Computed properties of Zr8NO2 (P-3m1)

The starting structure is a calculated one from the Alexandria database (agm005994994).

Method
Structure relaxed by r2SCAN in our DFT code. Also run on that structure: the hybrid HSE06 (our DFT code). Relaxed separately: PBEsol (our DFT code) and the machine-learned potential SevenNet-0.

Computing times, on virtual CPUs of a shared AMD EPYC server
Method | k-points | One run
r2SCAN (our DFT code) | 5×5×6 | 40 s on 1 CPU
r2SCAN (VASP) | 5×5×6 | not given
PBEsol (our DFT code) | 5×5×6 | 26 s on 1 CPU
r2SCAN+D3(BJ) (our DFT code) | 5×5×6 | 41 s on 1 CPU
HSE06 (our DFT code) | 5×5×6 | 43 s on 6 CPUs
HSE03 (our DFT code) | 5×5×6 | 43 s on 6 CPUs
SevenNet-0 | n/a | under 1 s on 1 CPU
One run is the wall time to compute the 11-atom cell from scratch, at fixed geometry with those k-points, plus any analysis of its bands, orbitals and charges, which differs between methods.

HSE06 tends to make a metal's bands too wide and its moments too large, so a GGA is often nearer to measurement. The density of states is a broadened average over interpolated bands, and can be 20% or more from the value at the Fermi level itself.

Structure
The crystal is trigonal (P-3m1). Its primitive cell in extended XYZ format, in Å:
11
Lattice="6.8056 0 0 -3.4028 5.8938 0 0 0 5.0921" pbc="T T T"
N 0 0 0
O 0 3.929 3.948
O 3.403 1.965 1.145
Zr 0 3.929 1.196
Zr 3.403 1.965 3.896
Zr -1.8 4.968 3.822
Zr 5.203 0.925 1.27
Zr 0 1.851 3.822
Zr 3.403 4.043 1.27
Zr 1.8 4.968 3.822
Zr 1.603 0.925 1.27

Properties
Formation energy (eV/atom): r2SCAN gives −1.400, PBEsol gives −1.339, SevenNet-0 gives −1.273
Volume per atom (Å³): r2SCAN gives 18.57, PBEsol gives 18.03, SevenNet-0 gives 18.98
Bulk modulus (GPa): PBEsol gives 132
Density of states within 0.4 eV of E_F (states/eV per atom): r2SCAN gives 0.71, HSE06 gives 0.58, PBEsol gives 0.76
Shear modulus (GPa): PBEsol gives 34
Debye temperature from elasticity (K): PBEsol gives 292
Highest phonon at Γ (cm⁻¹): PBEsol gives 551, SevenNet-0 gives 466

It has no band gap in r2SCAN, and the states at the Fermi level are mainly Zr d. It has none in HSE06 or HSE03 either.

Stability
At 0 K, PBEsol finds no imaginary vibration at the zone centre, though SevenNet-0 finds it unstable against strain.